Crystal record: Dy2VAsO8 (I-4m2)

This crystal was built from GdVO4 (I41/amd) by replacing Gd by Dy, then making a 1 + 1 superlattice of V and As (001) planes.

VASP relaxed the cell in PBEsol, with PBE PAW potentials (O, V_sv, As, Dy), a 520 eV cutoff, Gaussian smearing of 0.1 eV. A copy was also relaxed with PBEsol+U (our DFT code; an effective U of 6 eV on Dy f (orthogonalised atomic orbitals)) and the machine-learned potential MACE-MPA-0.

Computing times, on virtual CPUs of a shared AMD EPYC server
Method | k-points | One run
PBEsol (VASP) | 5×5×5 | not given
PBEsol+U (our DFT code) | 5×5×5 | 1.7 min on 1 CPU
r2SCAN (our DFT code) | 5×5×5 | 2.3 min on 1 CPU
TASK (VASP) | 5×5×5 | not given
HSEsol (our DFT code) | 3×3×3 | 2.6 min on 2 CPUs
HSE06 (our DFT code) | 5×5×5 | 2.5 min on 8 CPUs
MACE-MPA-0 | n/a | under 1 s on 1 CPU
One run is the wall time to compute the 12-atom cell from scratch, at fixed geometry with those k-points, plus any analysis of its bands, orbitals and charges, which differs between methods.

PBEsol: Without U the 4f levels lie too near the Fermi level. PBEsol+U: An open 4f shell can settle in one of several states, which need not be the lowest. The spins were started parallel, and another order may lie lower.

The crystal is tetragonal (I-4m2). Its primitive cell in extended XYZ format, in Å:
12
Lattice="3.5547 3.5547 3.1398 3.5547 -3.5547 -3.1398 3.5547 3.5547 -3.1398" pbc="T T T"
O 7.109 1.295 -4.255
O 7.109 2.245 -0.467
O 5.799 3.555 -2.673
O 4.85 3.555 1.115
O 3.555 2.26 -1.115
O 7.109 4.865 -0.467
O 8.419 3.555 -2.673
O 5.814 0 -2.024
As 3.555 3.555 0
V 7.109 3.555 -1.57
Dy 3.555 0 -1.57
Dy 0 0 0

Property | Method and value
Band gap (eV) | PBEsol gives 0.00, PBEsol+U gives 3.41
Spin moment per atom (μB) | PBEsol gives 0.83, PBEsol+U gives 0.83
Volume per atom (Å³) | PBEsol gives 13.22, PBEsol+U gives 13.18, MACE-MPA-0 gives 13.71
Bulk modulus (GPa) | MACE-MPA-0 gives 134

It has no band gap in PBEsol.

At 0 K, MACE-MPA-0 finds no imaginary vibration at the zone centre.